Relaxed structures: Cd3SbI3

In Cd3SbI3, every I atom was replaced by Cl or Br. Each began in the structure of Cd3SbI3, and the atoms and the lattice relaxed within its symmetry.

Cd3SbI3 (Pm), relaxed in MS-PBEl (VASP):
{"group": "Pm", "cell": {"a": 7.809, "b": 4.8, "c": 8.137, "beta": 91.53}, "sites": [["Cd", "1a", 0.0042, 0, 0.9897], ["Cd", "1a", 0.5048, 0, 0.7383], ["Cd", "1b", 0.9512, 0.5, 0.5562], ["I", "1a", 0.3634, 0, 0.0551], ["I", "1b", 0.3429, 0.5, 0.5711], ["I", "1b", 0.8967, 0.5, 0.1889], ["Sb", "1a", 0.8499, 0, 0.6845]]}

Cd3SbI3 (Pm), relaxed in BLYP (SIESTA):
{"group": "Pm", "cell": {"a": 7.983, "b": 4.932, "c": 8.346, "beta": 90.69}, "sites": [["Cd", "1a", 0.001, 0, 0.9943], ["Cd", "1a", 0.5047, 0, 0.7374], ["Cd", "1b", 0.9586, 0.5, 0.5555], ["I", "1a", 0.3614, 0, 0.0567], ["I", "1b", 0.3504, 0.5, 0.5618], ["I", "1b", 0.8831, 0.5, 0.1914], ["Sb", "1a", 0.8539, 0, 0.6869]]}

Cd3SbCl3 (Pm), relaxed in PBEsol (VASP):
{"group": "Pm", "cell": {"a": 7.03, "b": 4.665, "c": 7.147, "beta": 101.24}, "sites": [["Cd", "1a", 0.7652, 0, 0.4753], ["Cd", "1a", 0.9776, 0, 0.0431], ["Cd", "1b", 0.5017, 0.5, 0.9205], ["Cl", "1a", 0.0951, 0, 0.3953], ["Cl", "1b", 0.1547, 0.5, 0.9795], ["Cl", "1b", 0.6593, 0.5, 0.2968], ["Sb", "1a", 0.6303, 0, 0.8026]]}

Cd3SbCl3 (Pm), relaxed in MS-PBEl (VASP):
{"group": "Pm", "cell": {"a": 7.367, "b": 4.684, "c": 7.378, "beta": 97.59}, "sites": [["Cd", "1a", 0.7558, 0, 0.4807], ["Cd", "1a", 0.9822, 0, 0.0319], ["Cd", "1b", 0.5174, 0.5, 0.9315], ["Cl", "1a", 0.0685, 0, 0.3747], ["Cl", "1b", 0.1688, 0.5, 0.9683], ["Cl", "1b", 0.6379, 0.5, 0.3061], ["Sb", "1a", 0.6532, 0, 0.8197]]}

Cd3SbBr3 (Pm), relaxed in PBEsol (VASP):
{"group": "Pm", "cell": {"a": 7.352, "b": 4.701, "c": 7.424, "beta": 97.09}, "sites": [["Br", "1a", 0.3856, 0, 0.086], ["Br", "1b", 0.3144, 0.5, 0.6198], ["Br", "1b", 0.937, 0.5, 0.1591], ["Cd", "1a", 0.0325, 0, 0.9824], ["Cd", "1a", 0.4859, 0, 0.7588], ["Cd", "1b", 0.9321, 0.5, 0.5224], ["Sb", "1a", 0.8258, 0, 0.6554]]}

Cd3SbBr3 (Pm), relaxed in MS-PBEl (VASP):
{"group": "Pm", "cell": {"a": 7.559, "b": 4.749, "c": 7.695, "beta": 94.71}, "sites": [["Br", "1a", 0.3707, 0, 0.0644], ["Br", "1b", 0.3215, 0.5, 0.6075], ["Br", "1b", 0.9352, 0.5, 0.1737], ["Cd", "1a", 0.0223, 0, 0.9856], ["Cd", "1a", 0.4904, 0, 0.7489], ["Cd", "1b", 0.9382, 0.5, 0.535], ["Sb", "1a", 0.8348, 0, 0.6688]]}

Cd3SbBr3 (Pm), relaxed in BLYP (SIESTA):
{"group": "Pm", "cell": {"a": 7.699, "b": 4.866, "c": 7.873, "beta": 94.31}, "sites": [["Br", "1a", 0.3707, 0, 0.0665], ["Br", "1b", 0.328, 0.5, 0.5973], ["Br", "1b", 0.92, 0.5, 0.1734], ["Cd", "1a", 0.0202, 0, 0.9916], ["Cd", "1a", 0.4896, 0, 0.7494], ["Cd", "1b", 0.9461, 0.5, 0.5345], ["Sb", "1a", 0.8386, 0, 0.6712]]}

Cd3SbBr3 (Pm), held on the lattice of Cd3SbI3, relaxed in r2SCAN (VASP):
{"group": "Pm", "cell": {"a": 7.667, "b": 4.766, "c": 7.973, "beta": 91.6}, "sites": [["Br", "1a", 0.3505, 0, 0.037], ["Br", "1b", 0.3272, 0.5, 0.6052], ["Br", "1b", 0.9468, 0.5, 0.1891], ["Cd", "1a", 0.0052, 0, 0.9917], ["Cd", "1a", 0.4886, 0, 0.7359], ["Cd", "1b", 0.9536, 0.5, 0.5448], ["Sb", "1a", 0.8413, 0, 0.6802]]}

Cd3SbBr3 (Pm), held on the lattice of Cd3SbI3, relaxed in PBEsol (VASP):
{"group": "Pm", "cell": {"a": 7.574, "b": 4.712, "c": 7.879, "beta": 91.59}, "sites": [["Br", "1a", 0.3514, 0, 0.0396], ["Br", "1b", 0.3275, 0.5, 0.6032], ["Br", "1b", 0.9458, 0.5, 0.189], ["Cd", "1a", 0.0052, 0, 0.9928], ["Cd", "1a", 0.4864, 0, 0.7362], ["Cd", "1b", 0.9558, 0.5, 0.5434], ["Sb", "1a", 0.8409, 0, 0.6796]]}

Cd3SbBr3 (Pm), held on the lattice of Cd3SbI3, relaxed in MS-PBEl (VASP):
{"group": "Pm", "cell": {"a": 7.803, "b": 4.8, "c": 8.134, "beta": 91.44}, "sites": [["Br", "1a", 0.3468, 0, 0.0301], ["Br", "1b", 0.3289, 0.5, 0.6066], ["Br", "1b", 0.9458, 0.5, 0.1915], ["Cd", "1a", 0.0048, 0, 0.988], ["Cd", "1a", 0.4938, 0, 0.7375], ["Cd", "1b", 0.9508, 0.5, 0.5475], ["Sb", "1a", 0.8422, 0, 0.6827]]}
